Computed properties of Ga8TeSe7 (P3m1)

The starting structure is that of GaSe (P6_3mc), with 1/8 of the Se replaced by Te in one ordered arrangement.

VASP relaxed the cell in PBE+D3(BJ), with PBE PAW potentials (Ga_d, Se, Te), a 450 eV cutoff, Gaussian smearing of 0.02 eV. That geometry also served for the hybrid HSE06@PBE (GPAW).

Computing times, on virtual CPUs of a shared server
Method | k-points | One run
PBE+D3(BJ) (VASP) | 8×8×1 | not given
HSE06@PBE (GPAW) | 5×5×1 | 2.3 min on 4 CPUs
One run is the wall time to compute the 16-atom cell from scratch, at fixed geometry with those k-points, plus any analysis of its bands, orbitals and charges, which differs between methods.

Spin-orbit coupling is left out of the properties listed below, though the crystal holds Te.

data_Ga8TeSe7
_symmetry_space_group_name_H-M 'P3m1'
_symmetry_Int_Tables_number 156
_cell_length_a 3.813
_cell_length_b 3.813
_cell_length_c 31.992
_cell_angle_alpha 90
_cell_angle_beta 90
_cell_angle_gamma 120
loop_
_atom_site_label
_atom_site_fract_x
_atom_site_fract_y
_atom_site_fract_z
Ga1 0.3333 0.6667 0.2177
Ga2 0 0 0.5416
Ga3 0.6667 0.3333 0.7111
Ga4 0 0 0.0354
Ga5 0.3333 0.6667 0.2938
Ga6 0.6667 0.3333 0.7876
Ga7 0 0 0.9589
Ga8 0 0 0.4651
Se1 0 0 0.6749
Se2 0.6667 0.3333 0.9227
Se3 0.6667 0.3333 0.0717
Se4 0 0 0.3301
Se5 0.3333 0.6667 0.5779
Se6 0 0 0.8239
Se7 0.3333 0.6667 0.4289
Te1 0 0 0.1738

Band gap (eV): PBE+D3(BJ) gives 0.53, HSE06@PBE gives 1.20
Formation energy (eV/atom): PBE+D3(BJ) gives −0.513
Volume per atom (Å³): PBE+D3(BJ) gives 25.18

In PBE+D3(BJ) the gap is direct; the valence edge is mainly Te p; the conduction edge is mainly Ga s and Se s.

At 0 K, the machine-learned potential PET-OMat-S+D3(BJ) finds no imaginary vibration in a supercell of 64 atoms.